Ta2WMo (C2/m)

This crystal was derived from Ti2WMo (C2/m; itself made from Mo by substitution) by replacing Ti by Ta.

VASP relaxed the cell in PBE, with PBE PAW potentials (Mo_sv, Ta_pv, W_sv), a 450 eV cutoff, Gaussian smearing of 0.1 eV. A copy was also relaxed with the machine-learned potential PET-MAD-S 1.6.

Computing times, on virtual CPUs of a shared server
Method | k-points | One run
PBE (VASP) | 8×8×14 | 2 min on 1 CPU
SCAN (VASP) | 8×8×14 | 4.3 min on 2 CPUs
PET-MAD-S 1.6 | n/a | under 1 s on 1 CPU
One run is the wall time to compute the 4-atom cell from scratch, at fixed geometry with those k-points, plus any analysis of its bands, orbitals and charges, which differs between methods.

The plasma energy is the unscreened one, from the bands' slopes on the Fermi surface, which was sampled on a fine grid of its own, and not on the k-mesh. It is not the plasmon's energy, which is shifted by transitions between bands. Among metals that have been measured, Drude fits to optical data mostly come within 10% of such values for simple and noble metals. They are up to about 40% lower for transition metals and their compounds, and lower still for strongly correlated ones. The mean over directions is a root mean square. Spin-orbit coupling can matter with Ta and W: in tests on metals with 5d elements, it lowered the plasma energy by 5% typically and 17% at most. The product ρλ of resistivity and mean free path follows from the Fermi surface alone, which was sampled on a fine grid of its own, and not on the k-mesh. It assumes one mean free path λ for all electrons, and gives neither ρ nor λ by itself. The smaller it is, the less resistivity a thin film's or wire's surfaces add. As a guide to real films it is rough: among metals that have been measured, fits to resistivity against thickness match it for some, and are larger for most, at times tenfold. The mean over directions is a harmonic one. Spin-orbit coupling can matter with Ta and W: in tests on W and Pt, it raised ρλ by 10 to 25%.

The crystal is monoclinic (C2/m). Its primitive cell in POSCAR format:
Ta2WMo
1.0
2.8243 -4.5181 -0.0166
2.8243 4.5181 -0.0166
-0.957 0 2.665
Ta Mo W
2 1 1
Direct
0.5 0 0
0 0.5 0
0.5 0.5 0.5
0 0 0.5

Formation energy (eV/atom): PBE gives −0.076, PET-MAD-S 1.6 gives −0.071
Volume per atom (Å³): PBE gives 16.97, PET-MAD-S 1.6 gives 16.80
Drude plasma energy (mean over directions), in eV: PBE gives 7.53
Resistivity times mean free path, ρλ (mean over directions), in 10⁻¹⁶ Ω m²: PBE gives 6.55

It has no band gap in PBE.

At 0 K, PBE finds no imaginary vibration at the zone centre.